Relaxed structures: CrFe2Ni9

In CrFe2Ni9, one Fe atom in 8 was replaced by Mn or Mo. All runs used one cell of 48 atoms, in which the atoms and the lattice relaxed.

Mn substituting for Fe in CrFe2Ni9 (P4/mmm), 1 in 8, spin-polarized, relaxed in PBEsol:
{"group": "I4mm", "cell": {"a": 6.977, "c": 20.982}, "sites": [["Cr", "2a", 0, 0, 0.0004], ["Cr", "2a", 0, 0, 0.4998], ["Cr", "4b", 0, 0.5, 0.5], ["Fe", "2a", 0, 0, 0.3327], ["Fe", "2a", 0, 0, 0.667], ["Fe", "2a", 0, 0, 0.8332], ["Fe", "4b", 0, 0.5, 0.167], ["Fe", "4b", 0, 0.5, 0.3331], ["Mn", "2a", 0, 0, 0.1666], ["Ni", "8c", 0.2482, 0.2482, 0.6667], ["Ni", "8c", 0.2498, 0.2498, 0.8335], ["Ni", "8c", 0.2499, 0.2499, 0.4998], ["Ni", "8d", 0, 0.2496, 0.5828], ["Ni", "8d", 0, 0.2496, 0.7502], ["Ni", "8d", 0, 0.2498, 0.917], ["Ni", "8d", 0, 0.25, 0.4169], ["Ni", "8d", 0, 0.2516, 0.0825], ["Ni", "8d", 0, 0.2517, 0.2506]]}

Mn substituting for Fe in CrFe2Ni9 (P4/mmm), 1 in 8, spin-polarized, relaxed in r2SCAN (doubtful):
{"group": "I4mm", "cell": {"a": 7.052, "c": 21.149}, "sites": [["Cr", "2a", 0, 0, 0.0005], ["Cr", "2a", 0, 0, 0.4998], ["Cr", "4b", 0, 0.5, 0.4999], ["Fe", "2a", 0, 0, 0.3328], ["Fe", "2a", 0, 0, 0.6668], ["Fe", "2a", 0, 0, 0.8333], ["Fe", "4b", 0, 0.5, 0.1668], ["Fe", "4b", 0, 0.5, 0.3334], ["Mn", "2a", 0, 0, 0.1669], ["Ni", "8c", 0.248, 0.248, 0.6676], ["Ni", "8c", 0.2495, 0.2495, 0.8327], ["Ni", "8c", 0.2495, 0.2495, 0.4997], ["Ni", "8d", 0, 0.2493, 0.585], ["Ni", "8d", 0, 0.2496, 0.7503], ["Ni", "8d", 0, 0.2498, 0.4146], ["Ni", "8d", 0, 0.25, 0.9152], ["Ni", "8d", 0, 0.2523, 0.2507], ["Ni", "8d", 0, 0.2526, 0.0841]]}

Mo substituting for Fe in CrFe2Ni9 (P4/mmm), 1 in 8, spin-polarized, relaxed in PBEsol:
{"group": "I4mm", "cell": {"a": 6.995, "c": 21.01}, "sites": [["Cr", "2a", 0, 0, 0.4997], ["Cr", "2a", 0, 0, 0.9996], ["Cr", "4b", 0, 0.5, 0.4986], ["Fe", "2a", 0, 0, 0.3332], ["Fe", "2a", 0, 0, 0.6671], ["Fe", "2a", 0, 0, 0.8333], ["Fe", "4b", 0, 0.5, 0.167], ["Fe", "4b", 0, 0.5, 0.3343], ["Mo", "2a", 0, 0, 0.1671], ["Ni", "8c", 0.2483, 0.2483, 0.6667], ["Ni", "8c", 0.2498, 0.2498, 0.8335], ["Ni", "8c", 0.2498, 0.2498, 0.4999], ["Ni", "8d", 0, 0.2493, 0.4168], ["Ni", "8d", 0, 0.2495, 0.9168], ["Ni", "8d", 0, 0.2496, 0.7503], ["Ni", "8d", 0, 0.2496, 0.5827], ["Ni", "8d", 0, 0.2506, 0.0826], ["Ni", "8d", 0, 0.252, 0.2508]]}

Mo substituting for Fe in CrFe2Ni9 (P4/mmm), 1 in 8, spin-polarized, relaxed in r2SCAN (doubtful):
{"group": "I4mm", "cell": {"a": 7.065, "c": 21.181}, "sites": [["Cr", "2a", 0, 0, 0.0008], ["Cr", "2a", 0, 0, 0.4997], ["Cr", "4b", 0, 0.5, 0.4988], ["Fe", "2a", 0, 0, 0.3332], ["Fe", "2a", 0, 0, 0.6668], ["Fe", "2a", 0, 0, 0.8335], ["Fe", "4b", 0, 0.5, 0.1671], ["Fe", "4b", 0, 0.5, 0.3344], ["Mo", "2a", 0, 0, 0.1657], ["Ni", "8c", 0.2478, 0.2478, 0.6676], ["Ni", "8c", 0.2497, 0.2497, 0.4997], ["Ni", "8c", 0.2497, 0.2497, 0.8327], ["Ni", "8d", 0, 0.249, 0.9147], ["Ni", "8d", 0, 0.2494, 0.4148], ["Ni", "8d", 0, 0.2494, 0.7504], ["Ni", "8d", 0, 0.2494, 0.5848], ["Ni", "8d", 0, 0.2522, 0.2508], ["Ni", "8d", 0, 0.2532, 0.0845]]}
